LiPbCoH6 (P3m1)

LiPbCoH6 was modelled from KPbIrH6 (P3m1) by replacing Ir by Co, then replacing K by Li.

How was it computed?
The geometry is from PBEsol (Quantum ESPRESSO, 45 Ry cutoff) under symmetry constraints. Single-point runs followed with the hybrid HSE06 (VASP). Values from the machine-learned potential MACE-MPA-0 follow a separate relaxation.

Computing times, on virtual CPUs of a shared Intel Xeon server
Method | k-points | One run
PBEsol (Quantum ESPRESSO) | 6×6×5 | 1.9 min on 1 CPU
r2SCAN (VASP) | 6×6×5 | not given
MGGAC (VASP) | 6×6×5 | not given
r2SCANh (VASP) | 3×3×3 | not given
HSE06 (VASP) | 4×4×3 | not given
RPA@r2SCAN (VASP) | n/a | not given
MACE-MPA-0 | n/a | under 1 s on 1 CPU
PBEsol+DMFT (w2dynamics) | 8×8×8 | not given
One run is the wall time to compute the 9-atom cell from scratch, at fixed geometry with those k-points, plus any analysis of its bands, orbitals and charges, which differs between methods. Semilocal runs correct the energies, forces and stresses of HSE06 (VASP) for a coarse k-mesh, and a single run's time leaves them out. The RPA's time for a cell covers about twenty starts of its program, on the primitive cell and several k-meshes, which count as one run. DMFT's k-points and times are for primitive cells, which can have fewer atoms, and one run covers its bands and all the iterations of its loop.

An atom moved by 0.9 Å as the cell relaxed, so its bonds may not be those that it was built with. The properties listed below are for a state with no moment on Co. Spin-orbit coupling is left out of the properties listed below, though the crystal holds Pb. The HSE06 k-mesh is coarse, which can put its gap about 0.05 eV off.

Where are the atoms?
data_LiPbCoH6
_symmetry_space_group_name_H-M 'P3m1'
_symmetry_Int_Tables_number 156
_cell_length_a 4.504
_cell_length_b 4.504
_cell_length_c 4.799
_cell_angle_alpha 90
_cell_angle_beta 90
_cell_angle_gamma 120
loop_
_atom_site_label
_atom_site_fract_x
_atom_site_fract_y
_atom_site_fract_z
H1 0.3269 0.1635 0.5091
H2 0.5194 0.0387 0.8764
Li1 0 0 0.8138
Co1 0.6667 0.3333 0.671
Pb1 0.3333 0.6667 0.3694

What is known of its stability?
At 0 K, MACE-MPA-0 finds no imaginary vibration in a supercell of 72 atoms. The RPA's numerical error is about 5 meV per atom in a crystal with a clear gap and 15 in one without, or at times three times that, so it doesn't resolve smaller differences. Its formation energies count from magnetic elements whose own energies can be 0.1 to 0.2 eV per atom off. In RPA@r2SCAN (VASP), at the PBEsol geometry and so with some strain energy, this crystal's formation energy from the elements is 0.071 eV/atom.

What does the calculation predict?
Property | Method and value
Band gap (eV) | PBEsol gives 1.63, HSE06 gives 2.86
Formation energy (eV/atom) | PBEsol gives −0.083, MACE-MPA-0 gives −0.074
Volume per atom (Å³) | PBEsol gives 9.37, MACE-MPA-0 gives 9.88
Bulk modulus (GPa) | MACE-MPA-0 gives 42

In PBEsol the gap is indirect; the valence edge is mainly Co d. Dynamical mean-field theory (PBEsol+DMFT in w2dynamics; U = 7.3 eV and J = 0.88 eV on Co d) describes the paramagnet at 600 K. Such results depend on U and J, and a gap is typically 0.6 eV off. The paramagnet is an insulator, whose states are 75% Co d just below the gap and 30% just above. It has a gap of about 1.7 eV and no large unscreened d moment.